Relaxed structures: CdIn2GeO6

In CdIn2GeO6, every Ge atom was replaced by Si, Sn or Hf. Each began in the structure of CdIn2GeO6, and the atoms and the lattice relaxed within its symmetry.

CdIn2GeO6 (P-6m2), unstable to distortion according to a learned potential, relaxed in LDA:
{"group": "P-6m2", "cell": {"a": 3.448, "c": 12.226}, "sites": [["Cd", "1c", "1/3", "2/3", 0], ["Ge", "1f", "2/3", "1/3", 0.5], ["In", "2g", 0, 0, 0.2541], ["O", "1a", 0, 0, 0], ["O", "1b", 0, 0, 0.5], ["O", "2h", "1/3", "2/3", 0.1971], ["O", "2i", "2/3", "1/3", 0.3549]]}

CdIn2GeO6 (P-6m2), unstable to distortion according to a learned potential, relaxed in r2SCAN+rVV10:
{"group": "P-6m2", "cell": {"a": 3.479, "c": 12.295}, "sites": [["Cd", "1c", "1/3", "2/3", 0], ["Ge", "1f", "2/3", "1/3", 0.5], ["In", "2g", 0, 0, 0.2541], ["O", "1a", 0, 0, 0], ["O", "1b", 0, 0, 0.5], ["O", "2h", "1/3", "2/3", 0.1989], ["O", "2i", "2/3", "1/3", 0.3561]]}

CdIn2SiO6 (P-6m2), unstable to distortion according to a learned potential, relaxed in LDA:
{"group": "P-6m2", "cell": {"a": 3.419, "c": 12.074}, "sites": [["Cd", "1c", "1/3", "2/3", 0], ["In", "2g", 0, 0, 0.2597], ["O", "1a", 0, 0, 0], ["O", "1b", 0, 0, 0.5], ["O", "2h", "1/3", "2/3", 0.2025], ["O", "2i", "2/3", "1/3", 0.3645], ["Si", "1f", "2/3", "1/3", 0.5]]}

CdIn2SiO6 (P-6m2), unstable to distortion according to a learned potential, relaxed in r2SCAN+rVV10:
{"group": "P-6m2", "cell": {"a": 3.454, "c": 12.11}, "sites": [["Cd", "1c", "1/3", "2/3", 0], ["In", "2g", 0, 0, 0.2596], ["O", "1a", 0, 0, 0], ["O", "1b", 0, 0, 0.5], ["O", "2h", "1/3", "2/3", 0.2041], ["O", "2i", "2/3", "1/3", 0.3653], ["Si", "1f", "2/3", "1/3", 0.5]]}

CdIn2SnO6 (P-6m2), unstable to distortion according to a learned potential, relaxed in LDA:
{"group": "P-6m2", "cell": {"a": 3.524, "c": 12.343}, "sites": [["Cd", "1c", "1/3", "2/3", 0], ["In", "2g", 0, 0, 0.2421], ["O", "1a", 0, 0, 0], ["O", "1b", 0, 0, 0.5], ["O", "2h", "1/3", "2/3", 0.1895], ["O", "2i", "2/3", "1/3", 0.3402], ["Sn", "1f", "2/3", "1/3", 0.5]]}

CdIn2SnO6 (P-6m2), unstable to distortion according to a learned potential, relaxed in r2SCAN+rVV10:
{"group": "P-6m2", "cell": {"a": 3.553, "c": 12.438}, "sites": [["Cd", "1c", "1/3", "2/3", 0], ["In", "2g", 0, 0, 0.2419], ["O", "1a", 0, 0, 0], ["O", "1b", 0, 0, 0.5], ["O", "2h", "1/3", "2/3", 0.1912], ["O", "2i", "2/3", "1/3", 0.3416], ["Sn", "1f", "2/3", "1/3", 0.5]]}

CdIn2HfO6 (P-6m2), unstable to distortion according to a learned potential, relaxed in r2SCAN+rVV10:
{"group": "P-6m2", "cell": {"a": 3.532, "c": 12.632}, "sites": [["Cd", "1c", "1/3", "2/3", 0], ["Hf", "1f", "2/3", "1/3", 0.5], ["In", "2g", 0, 0, 0.2402], ["O", "1a", 0, 0, 0], ["O", "1b", 0, 0, 0.5], ["O", "2h", "1/3", "2/3", 0.1898], ["O", "2i", "2/3", "1/3", 0.3413]]}

CdIn2SiO6 (P-6m2), held on the lattice of CdIn2GeO6, relaxed in LDA:
{"group": "P-6m2", "cell": {"a": 3.448, "c": 12.226}, "sites": [["Cd", "1c", "1/3", "2/3", 0], ["In", "2g", 0, 0, 0.262], ["O", "1a", 0, 0, 0], ["O", "1b", 0, 0, 0.5], ["O", "2h", "1/3", "2/3", 0.2054], ["O", "2i", "2/3", "1/3", 0.366], ["Si", "1f", "2/3", "1/3", 0.5]]}

CdIn2SiO6 (P-6m2), held on the lattice of CdIn2GeO6, relaxed in r2SCAN+rVV10:
{"group": "P-6m2", "cell": {"a": 3.479, "c": 12.296}, "sites": [["Cd", "1c", "1/3", "2/3", 0], ["In", "2g", 0, 0, 0.2622], ["O", "1a", 0, 0, 0], ["O", "1b", 0, 0, 0.5], ["O", "2h", "1/3", "2/3", 0.2071], ["O", "2i", "2/3", "1/3", 0.367], ["Si", "1f", "2/3", "1/3", 0.5]]}
